Relaxed structures: Ba2Bi2O5

In Ba2Bi2O5, every Bi atom was replaced by In or Sb. Each began in the structure of Ba2Bi2O5, and the atoms and the lattice relaxed within its symmetry.

Ba2Bi2O5 (P21/c), relaxed in HSE06 (our DFT code):
{"group": "P2_1/c", "cell": {"a": 7.465, "b": 7.457, "c": 6.282, "beta": 100.46}, "sites": [["Ba", "4e", 0.3663, 0.0738, 0.2219], ["Bi", "4e", 0.1302, 0.6164, 0.2375], ["O", "2a", 0, 0, 0], ["O", "4e", 0.3006, 0.7231, 0.9571], ["O", "4e", 0.3185, 0.0872, 0.7772]]}

Ba2Bi2O5 (P21/c), relaxed in LDA (VASP):
{"group": "P2_1/c", "cell": {"a": 7.246, "b": 7.404, "c": 6.042, "beta": 101.88}, "sites": [["Ba", "4e", 0.3682, 0.077, 0.2221], ["Bi", "4e", 0.1236, 0.6239, 0.2206], ["O", "2a", 0, 0, 0], ["O", "4e", 0.3108, 0.7265, 0.9642], ["O", "4e", 0.3112, 0.0895, 0.757]]}

Ba2In2O5 (P21/c), unstable to distortion according to a learned potential, relaxed in LDA (VASP):
{"group": "P2_1/c", "cell": {"a": 9.15, "b": 7.149, "c": 6.203, "beta": 104.62}, "sites": [["Ba", "4e", 0.3771, 0.0543, 0.7134], ["In", "4e", 0.2053, 0.5941, 0.6212], ["O", "2a", 0, 0, 0], ["O", "4e", 0.2863, 0.7176, 0.9245], ["O", "4e", 0.371, 0.1013, 0.1308]]}

Ba2Sb2O5 (P21/c), relaxed in HSE06 (our DFT code):
{"group": "P2_1/c", "cell": {"a": 7.221, "b": 7.553, "c": 6.025, "beta": 94.35}, "sites": [["Ba", "4e", 0.3581, 0.074, 0.2417], ["O", "2a", 0, 0, 0], ["O", "4e", 0.3082, 0.083, 0.7105], ["O", "4e", 0.3166, 0.7351, 0.4527], ["Sb", "4e", 0.1383, 0.6121, 0.2465]]}

Ba2Sb2O5 (P21/c), relaxed in PBEsol (our DFT code):
{"group": "P2_1/c", "cell": {"a": 7.167, "b": 7.505, "c": 5.859, "beta": 97.35}, "sites": [["Ba", "4e", 0.3552, 0.0773, 0.2326], ["O", "2a", 0, 0, 0], ["O", "4e", 0.3076, 0.7469, 0.9594], ["O", "4e", 0.3122, 0.0802, 0.7289], ["Sb", "4e", 0.1328, 0.6173, 0.229]]}

Ba2Sb2O5 (P21/c), relaxed in LDA (VASP):
{"group": "P2_1/c", "cell": {"a": 7.08, "b": 7.44, "c": 5.762, "beta": 97.94}, "sites": [["Ba", "4e", 0.3568, 0.0793, 0.2319], ["O", "2a", 0, 0, 0], ["O", "4e", 0.307, 0.7445, 0.9624], ["O", "4e", 0.3113, 0.0798, 0.7303], ["Sb", "4e", 0.1297, 0.6195, 0.2242]]}

Ba2In2O5 (P21/c), held on the lattice of Ba2Bi2O5, relaxed in HSE06 (our DFT code):
{"group": "P2_1/c", "cell": {"a": 7.466, "b": 7.456, "c": 6.285, "beta": 100.44}, "sites": [["Ba", "4e", 0.3371, 0.0769, 0.2134], ["In", "4e", 0.1082, 0.5803, 0.2334], ["O", "2a", 0, 0, 0], ["O", "4e", 0.1116, 0.6405, 0.9093], ["O", "4e", 0.3494, 0.0708, 0.7962]]}

Ba2In2O5 (P21/c), held on the lattice of Ba2Bi2O5, relaxed in PBEsol (our DFT code):
{"group": "P2_1/c", "cell": {"a": 7.368, "b": 7.441, "c": 6.172, "beta": 101.71}, "sites": [["Ba", "4e", 0.3399, 0.0803, 0.2205], ["In", "4e", 0.1121, 0.5883, 0.2365], ["O", "2a", 0, 0, 0], ["O", "4e", 0.1186, 0.6415, 0.9074], ["O", "4e", 0.3513, 0.0744, 0.7962]]}

Ba2In2O5 (P21/c), held on the lattice of Ba2Bi2O5, relaxed in r2SCAN (our DFT code):
{"group": "P2_1/c", "cell": {"a": 7.415, "b": 7.541, "c": 6.17, "beta": 100.43}, "sites": [["Ba", "4e", 0.3381, 0.0807, 0.2239], ["In", "4e", 0.1141, 0.5893, 0.2381], ["O", "2a", 0, 0, 0], ["O", "4e", 0.1172, 0.6446, 0.9093], ["O", "4e", 0.3507, 0.071, 0.7904]]}

Ba2In2O5 (P21/c), held on the lattice of Ba2Bi2O5, relaxed in LDA (VASP):
{"group": "P2_1/c", "cell": {"a": 7.246, "b": 7.401, "c": 6.045, "beta": 101.94}, "sites": [["Ba", "4e", 0.3415, 0.0818, 0.2273], ["In", "4e", 0.1149, 0.5919, 0.2388], ["O", "2a", 0, 0, 0], ["O", "4e", 0.1212, 0.6431, 0.9068], ["O", "4e", 0.3525, 0.0756, 0.7941]]}
